Relaxed structures: Cd4Hg3Se3Te4

In Cd4Hg3Se3Te4, every Cd atom was replaced by Mg or Zn. Each began in the structure of Cd4Hg3Se3Te4, and the atoms and the lattice relaxed within its symmetry.

Cd4Hg3Se3Te4 (R3m), relaxed in PBEsol (VASP):
{"group": "R3m", "cell": {"a": 4.484, "c": 76.694}, "sites": [["Cd", "3a", 0, 0, 0.0017], ["Cd", "3a", 0, 0, 0.4294], ["Cd", "3a", 0, 0, 0.7184], ["Cd", "3a", 0, 0, 0.8572], ["Hg", "3a", 0, 0, 0.1404], ["Hg", "3a", 0, 0, 0.2849], ["Hg", "3a", 0, 0, 0.5683], ["Se", "3a", 0, 0, 0.1057], ["Se", "3a", 0, 0, 0.3948], ["Se", "3a", 0, 0, 0.5336], ["Te", "3a", 0, 0, 0.2484], ["Te", "3a", 0, 0, 0.6816], ["Te", "3a", 0, 0, 0.8204], ["Te", "3a", 0, 0, 0.9651]]}

Mg4Hg3Se3Te4 (R3m), relaxed in PBEsol (VASP):
{"group": "R3m", "cell": {"a": 4.448, "c": 75.642}, "sites": [["Hg", "3a", 0, 0, 0.1396], ["Hg", "3a", 0, 0, 0.2851], ["Hg", "3a", 0, 0, 0.5675], ["Mg", "3a", 0, 0, 0.0029], ["Mg", "3a", 0, 0, 0.4293], ["Mg", "3a", 0, 0, 0.7196], ["Mg", "3a", 0, 0, 0.8574], ["Se", "3a", 0, 0, 0.1043], ["Se", "3a", 0, 0, 0.3952], ["Se", "3a", 0, 0, 0.5321], ["Te", "3a", 0, 0, 0.2481], ["Te", "3a", 0, 0, 0.6826], ["Te", "3a", 0, 0, 0.8203], ["Te", "3a", 0, 0, 0.9659]]}

Zn4Hg3Se3Te4 (R3m), relaxed in PBEsol (VASP):
{"group": "R3m", "cell": {"a": 4.29, "c": 74.504}, "sites": [["Hg", "3a", 0, 0, 0.4334], ["Hg", "3a", 0, 0, 0.7132], ["Hg", "3a", 0, 0, 0.8621], ["Se", "3a", 0, 0, 0.4687], ["Se", "3a", 0, 0, 0.6057], ["Se", "3a", 0, 0, 0.8974], ["Te", "3a", 0, 0, 0.0302], ["Te", "3a", 0, 0, 0.1792], ["Te", "3a", 0, 0, 0.3167], ["Te", "3a", 0, 0, 0.7502], ["Zn", "3a", 0, 0, 0.144], ["Zn", "3a", 0, 0, 0.2813], ["Zn", "3a", 0, 0, 0.5728], ["Zn", "3a", 0, 0, 0.995]]}

Mg4Hg3Se3Te4 (R3m), held on the lattice of Cd4Hg3Se3Te4, relaxed in r2SCAN (VASP):
{"group": "R3m", "cell": {"a": 4.523, "c": 77.354}, "sites": [["Hg", "3a", 0, 0, 0.1396], ["Hg", "3a", 0, 0, 0.2853], ["Hg", "3a", 0, 0, 0.5676], ["Mg", "3a", 0, 0, 0.003], ["Mg", "3a", 0, 0, 0.429], ["Mg", "3a", 0, 0, 0.7193], ["Mg", "3a", 0, 0, 0.8572], ["Se", "3a", 0, 0, 0.1043], ["Se", "3a", 0, 0, 0.3952], ["Se", "3a", 0, 0, 0.5323], ["Te", "3a", 0, 0, 0.2483], ["Te", "3a", 0, 0, 0.6825], ["Te", "3a", 0, 0, 0.8203], ["Te", "3a", 0, 0, 0.9661]]}

Mg4Hg3Se3Te4 (R3m), held on the lattice of Cd4Hg3Se3Te4, relaxed in PBEsol (VASP):
{"group": "R3m", "cell": {"a": 4.484, "c": 76.694}, "sites": [["Hg", "3a", 0, 0, 0.4324], ["Hg", "3a", 0, 0, 0.7149], ["Hg", "3a", 0, 0, 0.8603], ["Mg", "3a", 0, 0, 0.1427], ["Mg", "3a", 0, 0, 0.2806], ["Mg", "3a", 0, 0, 0.5707], ["Mg", "3a", 0, 0, 0.9973], ["Se", "3a", 0, 0, 0.4676], ["Se", "3a", 0, 0, 0.6048], ["Se", "3a", 0, 0, 0.8954], ["Te", "3a", 0, 0, 0.0343], ["Te", "3a", 0, 0, 0.1797], ["Te", "3a", 0, 0, 0.3175], ["Te", "3a", 0, 0, 0.7518]]}
